Relaxed structures: Cd8S7Se

One point defect at a time was put into Cd8S7Se: S interstitial; Cd interstitial; H interstitial. The perfect cell has 48 atoms. Its lattice was held, and the atoms relaxed.

Cd8S7Se (R3m), relaxed in r2SCAN:
{"group": "R3m", "cell": {"a": 4.178, "c": 81.922}, "sites": [["Cd", "3a", 0, 0, 0.0006], ["Cd", "3a", 0, 0, 0.1244], ["Cd", "3a", 0, 0, 0.2515], ["Cd", "3a", 0, 0, 0.3752], ["Cd", "3a", 0, 0, 0.4989], ["Cd", "3a", 0, 0, 0.6261], ["Cd", "3a", 0, 0, 0.7498], ["Cd", "3a", 0, 0, 0.8734], ["S", "3a", 0, 0, 0.0933], ["S", "3a", 0, 0, 0.3441], ["S", "3a", 0, 0, 0.4678], ["S", "3a", 0, 0, 0.595], ["S", "3a", 0, 0, 0.7187], ["S", "3a", 0, 0, 0.8424], ["S", "3a", 0, 0, 0.9696], ["Se", "3a", 0, 0, 0.2191]]}

Cd8S7Se (R3m), relaxed in PBEsol:
{"group": "R3m", "cell": {"a": 4.14, "c": 81.183}, "sites": [["Cd", "3a", 0, 0, 0.1266], ["Cd", "3a", 0, 0, 0.2502], ["Cd", "3a", 0, 0, 0.3739], ["Cd", "3a", 0, 0, 0.5011], ["Cd", "3a", 0, 0, 0.6248], ["Cd", "3a", 0, 0, 0.7485], ["Cd", "3a", 0, 0, 0.8757], ["Cd", "3a", 0, 0, 0.9993], ["S", "3a", 0, 0, 0.0304], ["S", "3a", 0, 0, 0.1576], ["S", "3a", 0, 0, 0.2813], ["S", "3a", 0, 0, 0.405], ["S", "3a", 0, 0, 0.5322], ["S", "3a", 0, 0, 0.6559], ["S", "3a", 0, 0, 0.9067], ["Se", "3a", 0, 0, 0.7808]]}

A neutral S interstitial in Cd8S7Se (R3m), 48-atom cell, relaxed in r2SCAN (doubtful: the cell, or its vacuum, may be too small for this result):
49
Lattice="0 7.2365 0 6.267 -3.6182 0 -2.089 -1.2061 -27.3072" pbc="T T T"
S 2.472 -0.977 -24.877
S 0.39 2.629 -24.877
S -1.663 -0.96 -24.842
Cd 2.505 1.446 -24.074
Cd 0.415 -2.215 -24.006
Cd -1.71 1.467 -24.006
S 0.632 -2.154 -21.483
S 2.647 1.528 -21.549
S -1.55 1.624 -21.483
Cd 0.559 0.322 -20.934
Cd 2.73 -3.33 -20.515
Cd -1.519 4.029 -20.515
S 4.565 2.636 -18.901
Se 0.108 0.063 -18.214
Se 3.535 -0.527 -18.03
Se 1.311 3.325 -18.03
Cd 3.204 1.85 -16.921
Cd 1.561 -1.708 -16.79
Cd -0.698 2.206 -16.79
S 3.772 2.178 -14.474
S 1.661 -1.44 -14.305
S -0.416 2.158 -14.305
Cd 3.749 -2.678 -13.527
Cd 1.717 0.991 -13.524
Cd -0.445 4.585 -13.527
S 3.912 -2.576 -11
S 1.836 1.06 -10.999
S -0.275 4.676 -11
Cd 3.918 -0.161 -10.162
Cd -0.254 -0.146 -10.169
Cd 1.819 3.473 -10.162
S -0.095 -0.055 -7.642
S 4.079 -0.06 -7.638
S 1.988 3.562 -7.638
Cd 1.993 -1.262 -6.8
Cd -0.096 2.357 -6.8
Cd 4.085 2.358 -6.811
S 2.161 -1.168 -4.276
S 0.069 2.456 -4.276
S 4.248 2.453 -4.285
Cd 4.255 -2.373 -3.44
Cd 2.163 1.249 -3.45
Cd 0.072 4.871 -3.44
S 4.421 -2.282 -0.915
S 2.326 1.343 -0.926
S 0.234 4.969 -0.915
Cd 0.251 0.145 -0.063
Cd 4.416 0.135 -0.093
Cd 2.325 3.757 -0.093

A neutral S interstitial in Cd8S7Se (R3m), 48-atom cell, relaxed in PBEsol (doubtful: the cell, or its vacuum, may be too small for this result):
49
Lattice="0 7.1705 0 6.2099 -3.5853 0 -2.07 -1.1951 -27.0609" pbc="T T T"
S 2.46 -0.966 -24.648
S -1.639 -0.947 -24.614
S 0.394 2.613 -24.648
Cd 2.488 1.437 -23.861
Cd 0.42 -2.186 -23.784
Cd -1.683 1.456 -23.784
S 2.639 1.523 -21.358
S 0.637 -2.125 -21.28
S -1.522 1.614 -21.28
Cd 0.572 0.33 -20.737
Cd 2.717 -3.294 -20.332
Cd -1.494 4 -20.332
S 4.516 2.607 -18.73
Se 0.127 0.073 -18.05
Se 3.489 -0.52 -17.897
Se 1.295 3.282 -17.897
Cd 3.168 1.829 -16.762
Cd 1.544 -1.708 -16.639
Cd -0.707 2.191 -16.639
S 3.721 2.148 -14.341
S 1.63 -1.438 -14.179
S -0.43 2.131 -14.179
Cd 3.698 -2.663 -13.404
Cd 1.684 0.972 -13.407
Cd -0.457 4.534 -13.404
S 3.868 -2.557 -10.901
S 1.809 1.044 -10.902
S -0.281 4.629 -10.901
Cd -0.26 -0.15 -10.076
Cd 3.872 -0.164 -10.071
Cd 1.794 3.435 -10.071
S -0.097 -0.056 -7.571
S 4.04 -0.06 -7.568
S 1.968 3.528 -7.568
Cd 1.973 -1.251 -6.739
Cd -0.097 2.335 -6.739
Cd 4.045 2.335 -6.749
S 2.145 -1.155 -4.235
S 0.072 2.435 -4.235
S 4.213 2.432 -4.244
Cd 4.22 -2.349 -3.409
Cd 2.146 1.239 -3.417
Cd 0.075 4.829 -3.409
S 4.387 -2.258 -0.904
S 2.312 1.335 -0.914
S 0.238 4.928 -0.904
Cd 0.256 0.148 -0.061
Cd 4.383 0.136 -0.091
Cd 2.31 3.728 -0.091

A neutral Cd interstitial in Cd8S7Se (R3m), 48-atom cell, relaxed in r2SCAN:
49
Lattice="0 7.2365 0 6.267 -3.6182 0 -2.089 -1.2061 -27.3072" pbc="T T T"
S 2.089 -1.206 -25.015
S 0 2.412 -25.015
S 4.178 2.412 -24.89
Cd 4.178 -2.37 -24.196
Cd 2.052 1.185 -24.195
Cd 0.036 4.803 -24.196
S 4.178 -2.264 -21.668
S 1.961 1.132 -21.667
S 0.128 4.75 -21.668
Cd -0.071 -0.041 -20.867
Cd 4.178 0.081 -20.866
Cd 2.159 3.578 -20.866
Cd 4.178 2.412 -19.329
Se -0.008 -0.005 -17.788
Se 4.178 0.009 -17.789
Se 2.097 3.614 -17.789
Cd 2.089 -1.206 -16.792
Cd 0 2.412 -16.792
Cd 4.178 2.412 -16.491
S 2.09 -1.206 -14.252
S 0 2.413 -14.252
S 4.178 2.412 -14.049
Cd 4.179 -2.355 -13.404
Cd 2.039 1.177 -13.404
Cd 0.05 4.796 -13.404
S 4.179 -2.402 -10.882
S 2.079 1.2 -10.882
S 0.009 4.82 -10.882
Cd -0.008 -0.004 -10.096
Cd 4.178 0.009 -10.101
Cd 2.097 3.614 -10.101
S -0.002 -0.001 -7.574
S 4.178 0.003 -7.579
S 2.091 3.617 -7.579
Cd 2.091 -1.207 -6.799
Cd 0 2.414 -6.799
Cd 4.176 2.411 -6.789
S 2.097 -1.21 -4.276
S 0 2.421 -4.276
S 4.17 2.408 -4.269
Cd 4.188 -2.417 -3.493
Cd 2.077 1.199 -3.493
Cd 0.001 4.836 -3.493
S 4.195 -2.421 -0.97
S 2.072 1.196 -0.97
S 0 4.843 -0.97
Cd 4.178 0 -0.229
Cd 2.089 3.618 -0.229
Cd 0 0 -0.116

A neutral Cd interstitial in Cd8S7Se (R3m), 48-atom cell, relaxed in PBEsol:
49
Lattice="0 7.1705 0 6.2099 -3.5853 0 -2.07 -1.1951 -27.0609" pbc="T T T"
S 2.07 -1.195 -24.765
S 0 2.39 -24.765
S 4.14 2.39 -24.667
Cd 4.14 -2.355 -23.958
Cd 2.04 1.178 -23.958
Cd 0.03 4.763 -23.958
S 4.14 -2.295 -21.446
S 1.988 1.148 -21.446
S 0.082 4.733 -21.446
Cd -0.011 -0.006 -20.627
Cd 4.14 0.013 -20.627
Cd 2.081 3.579 -20.627
Cd 4.14 2.39 -19.203
Se 0.009 0.005 -17.665
Se 4.14 -0.011 -17.666
Se 2.061 3.591 -17.666
Cd 2.07 -1.195 -16.639
Cd 0 2.39 -16.639
Cd 4.14 2.39 -16.401
S 2.07 -1.195 -14.132
S 0 2.39 -14.132
S 4.139 2.39 -13.974
Cd 4.14 -2.343 -13.299
Cd 2.028 1.171 -13.299
Cd 0.041 4.757 -13.299
S 4.14 -2.384 -10.798
S 2.063 1.191 -10.798
S 0.005 4.778 -10.798
Cd -0.005 -0.003 -10.013
Cd 4.139 0.005 -10.017
Cd 2.074 3.582 -10.017
S -0.002 -0.001 -7.512
S 4.14 0.001 -7.517
S 2.071 3.584 -7.517
Cd 2.071 -1.196 -6.738
Cd 0 2.391 -6.738
Cd 4.139 2.389 -6.732
S 2.076 -1.198 -4.235
S 0 2.397 -4.235
S 4.134 2.387 -4.231
Cd 4.148 -2.394 -3.456
Cd 2.061 1.19 -3.456
Cd 0.001 4.789 -3.456
S 4.154 -2.397 -0.953
S 2.057 1.187 -0.953
S 0.001 4.796 -0.953
Cd 4.14 0.001 -0.207
Cd 2.071 3.585 -0.207
Cd 0 0 -0.117

A neutral H interstitial in Cd8S7Se (R3m), 48-atom cell, relaxed in r2SCAN:
49
Lattice="0 7.2365 0 6.267 -3.6182 0 -2.089 -1.2061 -27.3072" pbc="T T T"
S 2.073 -1.103 -24.859
S 4.107 2.515 -24.859
S -0.043 2.502 -24.845
Cd -0.043 4.969 -24.222
Cd 4.139 -2.324 -24.045
Cd 2.042 1.294 -24.046
H -0.041 3.252 -22.123
S -0.043 4.478 -21.559
S 4.125 -2.402 -21.467
S 2.057 1.217 -21.467
Cd 3.978 -0.056 -20.45
Cd -0.042 0.378 -20.393
Cd 2.203 3.563 -20.45
Se -0.043 -0.111 -17.86
Se 4.154 -0.061 -17.854
Se 2.028 3.558 -17.854
Cd 2.08 -1.269 -16.808
Cd -0.043 2.307 -16.814
Cd 4.101 2.349 -16.808
S 2.047 -1.243 -14.302
S -0.042 2.37 -14.307
S 4.135 2.375 -14.302
Cd 4.136 -2.449 -13.465
Cd 2.046 1.169 -13.465
Cd -0.042 4.784 -13.475
S 4.135 -2.427 -10.94
S 2.046 1.19 -10.94
S -0.042 4.809 -10.947
Cd -0.043 -0.017 -10.125
Cd 4.137 -0.014 -10.125
Cd 2.045 3.604 -10.124
S -0.043 0.009 -7.59
S 4.137 0.01 -7.59
S 2.046 3.627 -7.589
Cd 2.047 -1.196 -6.788
Cd -0.042 2.421 -6.784
Cd 4.135 2.422 -6.784
S 2.046 -1.171 -4.245
S -0.043 2.445 -4.24
S 4.136 2.445 -4.24
Cd 4.133 -2.378 -3.449
Cd 2.046 1.24 -3.448
Cd -0.04 4.858 -3.45
S 4.126 -2.353 -0.896
S 2.046 1.256 -0.894
S -0.033 4.883 -0.896
Cd 6.213 -3.556 -0.123
Cd 4.146 0.062 -0.122
Cd 2.046 3.662 -0.109

A neutral H interstitial in Cd8S7Se (R3m), 48-atom cell, relaxed in PBEsol:
49
Lattice="0 7.1705 0 6.2099 -3.5853 0 -2.07 -1.1951 -27.0609" pbc="T T T"
S 2.058 -1.083 -24.635
S -0.042 2.491 -24.615
S 4.068 2.502 -24.635
Cd -0.042 4.94 -23.996
Cd 4.102 -2.295 -23.826
Cd 2.023 1.29 -23.825
H -0.044 3.179 -21.972
S -0.043 4.411 -21.378
S 4.082 -2.39 -21.274
S 2.042 1.195 -21.273
Cd 3.955 -0.061 -20.271
Cd 2.169 3.524 -20.271
Cd -0.043 0.384 -20.204
Se -0.042 -0.111 -17.694
Se 4.12 -0.052 -17.694
Se 2.007 3.533 -17.694
Cd 2.068 -1.251 -16.653
Cd -0.041 2.288 -16.661
Cd 4.058 2.334 -16.653
S 2.029 -1.232 -14.17
S -0.042 2.348 -14.177
S 4.097 2.353 -14.17
Cd -0.042 4.739 -13.355
Cd 4.098 -2.427 -13.342
Cd 2.028 1.158 -13.342
S 4.098 -2.408 -10.84
S 2.027 1.177 -10.84
S -0.042 4.762 -10.849
Cd -0.043 -0.02 -10.033
Cd 4.1 -0.017 -10.033
Cd 2.026 3.568 -10.032
S -0.043 0.007 -7.521
S 4.099 0.008 -7.521
S 2.027 3.592 -7.52
Cd 2.028 -1.187 -6.726
Cd -0.043 2.397 -6.722
Cd 4.097 2.398 -6.722
S 2.028 -1.159 -4.205
S -0.043 2.424 -4.201
S 4.098 2.424 -4.201
Cd 4.095 -2.355 -3.416
Cd 2.028 1.231 -3.416
Cd -0.04 4.816 -3.417
S 4.088 -2.328 -0.886
S 2.028 1.249 -0.885
S -0.032 4.842 -0.886
Cd 6.158 -3.52 -0.12
Cd 4.108 0.065 -0.12
Cd 2.028 3.633 -0.102
